Relaxed structures: LaCu6In6

In LaCu6In6, one In atom in 12 (site 2 of 3) was replaced by Sn or Pb. All runs used one cell of 26 atoms, in which the atoms and the lattice relaxed.

LaCu6In6 (C2/m), relaxed in r2SCAN+rVV10:
{"group": "C2/m", "cell": {"a": 10.65, "b": 9.289, "c": 5.391, "beta": 120.37}, "sites": [["Cu", "4e", 0.25, 0.25, 0], ["Cu", "4f", 0.25, 0.25, 0.5], ["Cu", "4i", 0.2351, 0, 0.7356], ["In", "4g", 0, 0.346, 0], ["In", "4h", 0, 0.191, 0.5], ["In", "4i", 0.16, 0.5, 0.66], ["La", "2a", 0, 0, 0]]}

LaCu6In6 (C2/m), relaxed in HSE06:
{"group": "C2/m", "cell": {"a": 10.785, "b": 9.403, "c": 5.465, "beta": 120.41}, "sites": [["Cu", "4e", 0.25, 0.25, 0], ["Cu", "4f", 0.25, 0.25, 0.5], ["Cu", "4i", 0.2338, 0, 0.7343], ["In", "4g", 0, 0.3462, 0], ["In", "4h", 0, 0.1927, 0.5], ["In", "4i", 0.1597, 0.5, 0.6596], ["La", "2a", 0, 0, 0]]}

LaCu6In6 (C2/m), relaxed in HSE12:
{"group": "C2/m", "cell": {"a": 10.78, "b": 9.4, "c": 5.46, "beta": 120.41}, "sites": [["Cu", "4e", 0.25, 0.25, 0], ["Cu", "4f", 0.25, 0.25, 0.5], ["Cu", "4i", 0.2335, 0, 0.7339], ["In", "4g", 0, 0.3465, 0], ["In", "4h", 0, 0.1936, 0.5], ["In", "4i", 0.1596, 0.5, 0.6595], ["La", "2a", 0, 0, 0]]}

Sn substituting for In (site 2 of 3) in LaCu6In6 (C2/m), 1 in 12, relaxed in r2SCAN:
26
Lattice="-2.7416 4.6067 4.6451 2.7416 -4.6067 4.6451 8.2179 4.6025 4.6451" pbc="T T T"
La 0 0 0.011
Cu 1.384 2.306 2.333
Cu 4.108 2.307 2.331
Sn 0 0 3.205
In 2.761 -1.473 4.646
Cu -0.008 2.444 4.642
Cu 5.488 2.441 4.646
In 2.759 1.473 4.652
In 0 0 6.088
In 5.48 -0.002 6.072
In 0.019 4.609 6.411
In 5.457 4.6 6.411
Cu -1.358 2.3 6.96
Cu 1.369 2.297 6.959
Cu 4.11 2.296 6.976
Cu 6.834 2.296 6.978
In 2.739 -0.001 7.517
In 8.221 -0.003 7.517
In 2.738 4.605 7.854
La 5.48 -0.002 9.282
Cu 2.73 2.161 9.291
Cu 8.225 2.159 9.287
In 5.459 3.13 9.297
In 5.457 6.076 9.291
Cu 6.849 2.306 11.604
Cu 9.576 2.303 11.605

Sn substituting for In (site 2 of 3) in LaCu6In6 (C2/m), 1 in 12, relaxed in PBEsol:
26
Lattice="-2.7146 4.5781 4.6132 2.7146 -4.5781 4.6132 8.1313 4.5708 4.6132" pbc="T T T"
La 0 0 0.015
Cu 1.366 2.291 2.314
Cu 4.065 2.292 2.312
Sn 0 0 3.183
In 2.729 -1.468 4.614
In 2.729 1.466 4.618
Cu -0.005 2.429 4.612
Cu 5.431 2.423 4.613
In 5.423 -0.004 6.035
In 0 0 6.057
In 0.018 4.58 6.35
In 5.399 4.569 6.35
Cu -1.347 2.287 6.913
Cu 1.356 2.283 6.911
Cu 4.066 2.279 6.926
Cu 6.765 2.28 6.928
In 2.71 -0.002 7.483
In 8.136 -0.005 7.483
In 2.708 4.574 7.795
La 5.423 -0.004 9.217
Cu 2.7 2.148 9.226
Cu 8.137 2.142 9.225
In 5.403 3.105 9.231
In 5.402 6.039 9.227
Cu 6.775 2.288 11.524
Cu 9.479 2.284 11.526

Sn substituting for In (site 2 of 3) in LaCu6In6 (C2/m), 1 in 12, relaxed in r2SCAN+rVV10:
26
Lattice="-2.7236 4.5848 4.6236 2.7236 -4.5848 4.6236 8.1639 4.5808 4.6236" pbc="T T T"
La 0 0 0.012
Cu 1.373 2.295 2.322
Cu 4.081 2.296 2.319
Sn 0 0 3.192
In 2.743 -1.466 4.624
In 2.741 1.466 4.63
Cu -0.007 2.433 4.621
Cu 5.452 2.43 4.624
In 5.444 -0.002 6.045
In 0 0 6.062
In 0.019 4.587 6.38
In 5.421 4.578 6.38
Cu -1.352 2.29 6.928
Cu 1.361 2.287 6.926
Cu 4.083 2.285 6.943
Cu 6.791 2.286 6.945
In 2.721 -0.001 7.484
In 8.167 -0.003 7.484
In 2.72 4.583 7.818
La 5.444 -0.002 9.239
Cu 8.17 2.148 9.245
Cu 2.712 2.151 9.248
In 5.421 6.047 9.248
In 5.422 3.115 9.254
Cu 6.803 2.294 11.549
Cu 9.516 2.291 11.551

Sn substituting for In (site 2 of 3) in LaCu6In6 (C2/m), 1 in 12, relaxed in HSE06:
26
Lattice="-2.7645 4.6406 4.6764 2.7645 -4.6406 4.6764 8.2821 4.6339 4.6764" pbc="T T T"
La 0 0 0.014
Cu 4.139 2.323 2.346
Cu 1.392 2.32 2.351
Sn 0 0 3.231
In 2.785 -1.482 4.677
In 2.783 1.48 4.683
Cu -0.007 2.473 4.672
Cu 5.534 2.47 4.678
In 0 0 6.126
In 5.523 -0.003 6.11
In 0.018 4.642 6.471
In 5.499 4.633 6.471
Cu -1.374 2.321 7.007
Cu 1.381 2.314 7.004
Cu 4.143 2.311 7.023
Cu 6.89 2.314 7.027
In 2.759 -0.001 7.552
In 8.287 -0.006 7.552
In 2.759 4.637 7.909
La 5.523 -0.003 9.343
Cu 8.289 2.161 9.348
Cu 2.748 2.164 9.354
In 5.499 3.154 9.36
In 5.497 6.116 9.354
Cu 6.901 2.32 11.68
Cu 9.656 2.313 11.684

Sn substituting for In (site 2 of 3) in LaCu6In6 (C2/m), 1 in 12, relaxed in HSE12:
26
Lattice="-2.7634 4.6376 4.6742 2.7634 -4.6376 4.6742 8.2781 4.6304 4.6742" pbc="T T T"
La 0 0 0.014
Cu 4.137 2.321 2.345
Cu 1.391 2.318 2.35
Sn 0 0 3.232
In 2.786 -1.479 4.675
In 2.783 1.477 4.682
Cu -0.007 2.474 4.669
Cu 5.531 2.471 4.676
In 0 0 6.12
In 5.521 -0.004 6.105
In 0.018 4.638 6.477
In 5.496 4.63 6.477
Cu -1.374 2.32 7.004
Cu 1.38 2.312 7
Cu 4.141 2.309 7.02
Cu 6.887 2.313 7.024
In 2.758 -0.001 7.54
In 8.284 -0.006 7.54
In 2.757 4.634 7.907
La 5.521 -0.004 9.339
Cu 8.285 2.157 9.343
In 5.493 6.109 9.349
Cu 2.747 2.16 9.35
In 5.495 3.154 9.356
Cu 6.898 2.318 11.674
Cu 9.653 2.31 11.678

Pb substituting for In (site 2 of 3) in LaCu6In6 (C2/m), 1 in 12, relaxed in r2SCAN:
26
Lattice="-2.7495 4.627 4.6571 2.7495 -4.627 4.6571 8.2396 4.6217 4.6571" pbc="T T T"
La 0 0 0.017
Pb 0 0 3.224
In 2.77 -1.485 4.663
In 2.772 1.482 4.658
Cu 5.503 2.446 4.653
Cu -0.002 2.508 4.675
In 0 0 6.131
In 5.495 -0.003 6.076
In 0.036 4.64 6.429
In 5.454 4.609 6.429
Cu 4.186 -2.259 6.987
Cu -1.313 2.265 6.973
Cu 1.388 2.307 6.973
Cu 4.105 2.299 6.988
Cu 6.803 2.253 6.987
In 2.747 0 7.537
In 8.242 -0.005 7.537
In 2.745 4.624 7.866
La 5.495 -0.003 9.297
Cu 8.241 2.114 9.332
Cu 2.736 2.175 9.31
In 5.467 3.14 9.315
In 5.47 6.107 9.32
Cu 4.134 2.322 11.645
Cu 6.851 2.315 11.63
Cu 9.553 2.357 11.63

Pb substituting for In (site 2 of 3) in LaCu6In6 (C2/m), 1 in 12, relaxed in PBEsol:
26
Lattice="-2.7207 4.598 4.6247 2.7207 -4.598 4.6247 8.1508 4.5913 4.6247" pbc="T T T"
La 0 0 0.018
Pb 0 0 3.201
In 2.736 -1.48 4.63
In 2.738 1.476 4.625
Cu 5.443 2.43 4.62
Cu -0.002 2.49 4.641
In 5.436 -0.003 6.038
In 0 0 6.097
In 0.033 4.611 6.367
In 5.397 4.578 6.367
Cu 4.132 -2.247 6.937
Cu 6.74 2.24 6.937
Cu -1.309 2.253 6.926
Cu 1.371 2.294 6.926
Cu 4.064 2.285 6.938
In 2.718 0.002 7.501
In 8.153 -0.009 7.501
In 2.715 4.595 7.807
La 5.436 -0.003 9.232
Cu 2.708 2.162 9.245
In 5.413 3.115 9.25
Cu 8.152 2.101 9.266
In 5.415 6.071 9.255
Cu 4.087 2.307 11.562
Cu 6.78 2.297 11.551
Cu 9.46 2.338 11.551

Pb substituting for In (site 2 of 3) in LaCu6In6 (C2/m), 1 in 12, relaxed in r2SCAN+rVV10:
26
Lattice="-2.7312 4.6047 4.6344 2.7312 -4.6047 4.6344 8.1855 4.5999 4.6344" pbc="T T T"
La 0 0 0.017
Pb 0 0 3.208
In 2.752 -1.477 4.64
In 2.753 1.475 4.636
Cu 5.466 2.436 4.631
Cu -0.002 2.494 4.65
In 5.458 -0.002 6.047
In 0 0 6.101
In 0.035 4.617 6.396
In 5.419 4.587 6.396
Cu -1.31 2.257 6.94
Cu 1.377 2.297 6.939
Cu 4.151 -2.251 6.953
Cu 6.765 2.247 6.953
Cu 4.08 2.289 6.954
In 2.729 0.001 7.501
In 8.188 -0.006 7.501
In 2.727 4.602 7.829
La 5.458 -0.002 9.253
Cu 8.188 2.106 9.285
Cu 2.72 2.164 9.265
In 5.432 3.125 9.27
In 5.434 6.077 9.274
Cu 4.106 2.311 11.588
Cu 6.808 2.303 11.574
Cu 9.496 2.343 11.574

Pb substituting for In (site 2 of 3) in LaCu6In6 (C2/m), 1 in 12, relaxed in HSE06:
26
Lattice="-2.7715 4.6589 4.6892 2.7715 -4.6589 4.6892 8.3064 4.6542 4.6892" pbc="T T T"
La 0 0 0.017
Pb 0 0 3.25
In 2.79 -1.491 4.695
In 2.791 1.489 4.691
Cu -0.002 2.532 4.703
Cu 5.548 2.477 4.686
In 5.539 -0.002 6.114
In 0 0 6.17
In 5.499 4.643 6.489
In 0.036 4.671 6.489
Cu 4.212 -2.279 7.036
Cu -1.333 2.286 7.023
Cu 1.398 2.324 7.022
Cu 4.142 2.315 7.035
Cu 6.866 2.275 7.036
In 2.769 0.003 7.573
In 8.309 -0.008 7.573
In 2.767 4.657 7.923
La 5.539 -0.002 9.361
Cu 8.309 2.122 9.392
Cu 2.758 2.177 9.375
In 5.515 3.165 9.38
In 5.516 6.145 9.384
Cu 4.165 2.339 11.724
Cu 6.908 2.33 11.711
Cu 9.64 2.368 11.713

Pb substituting for In (site 2 of 3) in LaCu6In6 (C2/m), 1 in 12, relaxed in HSE12:
26
Lattice="-2.7707 4.655 4.686 2.7707 -4.655 4.686 8.3048 4.6507 4.686" pbc="T T T"
La 0 0 0.016
Pb 0 0 3.249
In 2.791 -1.487 4.691
In 2.792 1.486 4.688
Cu -0.003 2.531 4.699
Cu 5.547 2.478 4.683
In 5.538 -0.002 6.109
In 0 0 6.163
In 5.496 4.64 6.493
In 0.038 4.666 6.493
Cu 4.209 -2.28 7.032
Cu -1.335 2.286 7.019
Cu 1.398 2.322 7.017
Cu 4.142 2.313 7.03
Cu 6.867 2.276 7.032
In 2.768 0.003 7.559
In 8.307 -0.007 7.559
In 2.767 4.653 7.92
La 5.538 -0.002 9.355
Cu 8.307 2.12 9.385
Cu 2.758 2.173 9.369
In 5.513 3.165 9.374
In 5.514 6.137 9.377
Cu 4.163 2.337 11.716
Cu 6.907 2.329 11.703
Cu 9.639 2.364 11.705
